Crystal record: Cr16CoNi (C2/m)

Cr16CoNi was modelled from Cr8Co (I4/mmm) by replacing 50% of the Co by Ni in an ordered pattern.

Method
We optimised the atoms and lattice with plane-wave r2SCAN in VASP, keeping the symmetry. We then ran BEEF-vdW (VASP) on the result. For comparison we relaxed it with PBEsol (VASP) and the machine-learned potential PET-OMat-S.

Computing times, on virtual CPUs of a shared Intel Xeon server
Method | k-points | One run
r2SCAN (VASP) | 6×5×5 | not given
PBEsol (VASP) | 6×5×5 | not given
BEEF-vdW (VASP) | 6×5×5 | not given
PET-OMat-S | n/a | under 1 s on 1 CPU
PBEsol+DMFT (w2dynamics) | 6×6×6 | 30 min on 16 CPUs
One run is the wall time to compute the 18-atom cell from scratch, at fixed geometry with those k-points, plus any analysis of its bands, orbitals and charges, which differs between methods. DMFT's k-points and times are for primitive cells, which can have fewer atoms, and one run covers its bands and all the iterations of its loop.

r2SCAN tends to overstate a metal's moments. BEEF-vdW is a GGA with nonlocal correlation for dispersion forces, fitted with surface chemistry in mind. The density of states is a broadened average over interpolated bands, and can be 20% or more from the value at the Fermi level itself. The spins were started parallel, and another order may lie lower. A review of the runs doubts the formation energy from r2SCAN (VASP), as the run may have ended in a false, metastable or unconverged electronic or spin state.

Structure
The crystal is monoclinic, C2/m (No. 12), with a = 8.946 Å, b = 8.486 Å, c = 5.660 Å, β = 108.5°. Its sites are Cr 8j (0.332, 0.332, 0.168), 8j (0.168, 0.168, 0.335), 4g (0, 0.330, 0), 4h (0, 0.332, 1/2), 4i (0.333, 0, 0.666), 4i (0.329, 0, 0.165); Ni 2a (0, 0, 0); Co 2c (0, 0, 1/2).

Properties
Property | Method and value
Formation energy (eV/atom) | PBEsol gives 0.086, PET-OMat-S gives 0.086
Spin moment per atom (μB) | PBEsol gives 0.14, BEEF-vdW gives 0.18
Volume per atom (Å³) | PBEsol gives 11.09, PET-OMat-S gives 11.50
Bulk modulus (GPa) | PET-OMat-S gives 206
Density of states within 0.4 eV of E_F (states/eV per atom) | PBEsol gives 1.13, BEEF-vdW gives 1.13

Dynamical mean-field theory (PBEsol+DMFT in w2dynamics; U = 7.3 eV and J = 0.88 eV on Co d; U = 4.5 eV and J = 0.7 eV on Cr d; U = 8.5 eV and J = 0.93 eV on Ni d) describes the paramagnet at 600 K. Such results depend on U and J. The paramagnet is a Fermi liquid. It has a mass enhancement of 1.5 and unscreened d moments of up to 0.8 μB.

Stability
At 0 K, PET-OMat-S finds no imaginary vibration at the zone centre. In r2SCAN it is unstable against its elements.